Crystal record: Rh3Si2Se2 (R-3m)

Rh3Si2Se2 was derived from Rh3Pb2Se2 (R-3m) by replacing Pb by Si.

r2SCAN: meta-GGA DFT (VASP), gave the structure
SevenNet-l3i5: machine-learned potential, relaxed for itself

Computing times, on virtual CPUs of a shared server
Method | k-points | One run
r2SCAN (VASP) | 9×9×9 | not given
r2SCAN (GPAW) | 9×9×9 | 2.9 min on 6 CPUs
SevenNet-l3i5 | n/a | under 1 s on 1 CPU
One run is the wall time to compute the 7-atom cell from scratch, at fixed geometry with those k-points, plus any analysis of its bands, orbitals and charges, which differs between methods.

A machine-learned potential finds that this structure, once disturbed, distorts and gains at least 63 meV per atom. The density of states is a broadened average over interpolated bands, and can be 20% or more from the value at the Fermi level itself.

Property | Method and value
Formation energy (eV/atom) | r2SCAN gives −0.207, SevenNet-l3i5 gives −0.303
Volume per atom (Å³) | r2SCAN gives 16.16, SevenNet-l3i5 gives 15.46
Bulk modulus (GPa) | r2SCAN gives 133, SevenNet-l3i5 gives 119
Density of states at E_F (states/eV per atom) | r2SCAN gives 0.42
Shear modulus (GPa) | r2SCAN gives 65, SevenNet-l3i5 gives 52
Debye temperature from elasticity (K) | r2SCAN gives 383, SevenNet-l3i5 gives 342
Highest phonon at Γ (cm⁻¹) | r2SCAN gives 326, SevenNet-l3i5 gives 331

It has no band gap in r2SCAN, and the states at the Fermi level are mainly Rh d.

At 0 K, r2SCAN finds it unstable, with imaginary vibration at the zone centre (down to 97i cm⁻¹).

The crystal is trigonal (R-3m). Its primitive cell in extended XYZ format, in Å:
7
Lattice="2.758 1.5923 4.2926 -2.758 1.5923 4.2926 0 -3.1847 4.2926" pbc="T T T"
Se 0 0 10.356
Se 0 0 2.521
Rh 1.379 -0.796 4.293
Rh 0 1.592 4.293
Rh -1.379 -0.796 4.293
Si 0 0 0
Si 0 0 6.439